Triclinic Lu5SbTeO12 from first principles

This crystal was modelled from Bi6TeO12 (R-3) by replacing Bi by Sb, then replacing 83.3% of the Sb by Lu in an ordered pattern.

How was it computed?
Structure relaxed by HSE06+D3 in the program VASP. Relaxed separately: r2SCAN+D3(BJ) (VASP).

Computing times, on virtual CPUs of a shared Intel Xeon server
Method | k-points | One run
HSE06+D3 (VASP) | 2×2×2 | 16 min on 16 CPUs
r2SCAN+D3(BJ) (VASP) | 3×3×3 | 4 min on 6 CPUs
r2SCAN+rVV10 (VASP) | 3×3×3 | 8.4 min on 4 CPUs
One run is the wall time to compute the 19-atom cell from scratch, at fixed geometry with those k-points, plus any analysis of its bands, orbitals and charges, which differs between methods. Semilocal runs correct the energies, forces and stresses of HSE06+D3 (VASP) for a coarse k-mesh, and a single run's time leaves them out.

Spin-orbit coupling is left out of the properties listed below, though the crystal holds Sb and Te. HSE06+D3 (VASP): In tests on layered crystals, this functional mostly had a layer's own lattice within 1%, but put the layers 2 to 3% too far apart. The HSE06+D3 k-mesh is coarse, which can put its gap about 0.1 eV off.

Where are the atoms?
The crystal is triclinic (P1). Its primitive cell in extended XYZ format, in Å:
19
Lattice="4.8051 2.6915 3.0273 -4.9382 2.8638 3.0838 0.083 -5.5561 3.0565" pbc="T T T"
O 4.374 -1.225 5.084
O -4.593 1.374 4.156
O -1.131 4.344 5.005
O 1.122 -4.33 4.126
O -3.261 -2.857 5.074
O 3.131 3.07 3.929
O -0.815 1.82 3.696
O 0.762 -1.925 5.475
O -1.192 -1.484 3.652
O 1.11 1.385 5.499
O 2.067 -0.325 3.63
O -2.065 0.262 5.498
Te 4.884 -2.825 6.065
Lu -0.83 2.197 5.971
Lu 0.862 -2.145 3.237
Lu -1.406 -1.777 5.929
Lu 1.385 1.704 3.293
Lu 2.227 -0.43 5.891
Sb -2.193 0.294 3.384

What does the calculation predict?
Band gap (eV): HSE06+D3 gives 3.36, r2SCAN+D3(BJ) gives 2.37
Formation energy (eV/atom): r2SCAN+D3(BJ) gives −3.096
Volume per atom (Å³): HSE06+D3 gives 13.06, r2SCAN+D3(BJ) gives 13.01
Harmonic-mean hole mass (m_e): r2SCAN+D3(BJ) gives 2.40

In HSE06+D3 the gap is indirect; the valence edge is mainly O p and Sb s; the conduction edge is mainly O p and Te s.

What is known of its stability?
At 0 K, the machine-learned potential MACE-MPA-0+D3(BJ) finds no imaginary vibration at the zone centre. Its HSE06+D3 energy of mixing from Sb6TeO12 and Lu6TeO12 in the R-3 structure is +23 meV/atom.